Relaxed structures: SrPd2

One point defect at a time was put into SrPd2: Pd vacancy; Sr vacancy; H interstitial. The perfect cell has 24 atoms. Its lattice was held, and the atoms relaxed.

A neutral Pd vacancy in SrPd2 (Fd-3m), 24-atom cell, relaxed in PBEsol (VASP):
{"group": "R-3m", "cell": {"a": 11.004, "c": 13.477}, "sites": [["Pd", "9e", 0, 0.5, 0], ["Pd", "18g", 0, 0.2515, 0.5], ["Pd", "18h", 0.0823, 0.1647, 0.1689], ["Sr", "6c", 0, 0, 0.3762], ["Sr", "18h", 0.0021, 0.5011, 0.6248]]}

A neutral Sr vacancy in SrPd2 (Fd-3m), 24-atom cell, relaxed in PBEsol (VASP):
{"group": "P-43m", "cell": {"a": 7.781}, "sites": [["Pd", "4e", 0.3772, 0.3772, 0.6228], ["Pd", "12i", 0.1296, 0.1296, 0.6191], ["Sr", "3c", 0, 0.5, 0.5], ["Sr", "4e", 0.2179, 0.2179, 0.2179]]}

A neutral H interstitial in SrPd2 (Fd-3m), 24-atom cell, relaxed in PBEsol (VASP):
{"group": "R3m", "cell": {"a": 11.004, "c": 13.477}, "sites": [["H", "3a", 0, 0, 0.5761], ["Pd", "3a", 0, 0, 0.3759], ["Pd", "9b", 0.0875, 0.1751, 0.5421], ["Pd", "9b", 0.1667, 0.0833, 0.2105], ["Pd", "9b", 0.1677, 0.3355, 0.7099], ["Pd", "18c", 0.001, 0.2496, 0.8757], ["Sr", "3a", 0, 0, 0.0043], ["Sr", "3a", 0, 0, 0.7578], ["Sr", "9b", 0.1668, 0.3335, 0.0838], ["Sr", "9b", 0.1674, 0.3349, 0.333]]}
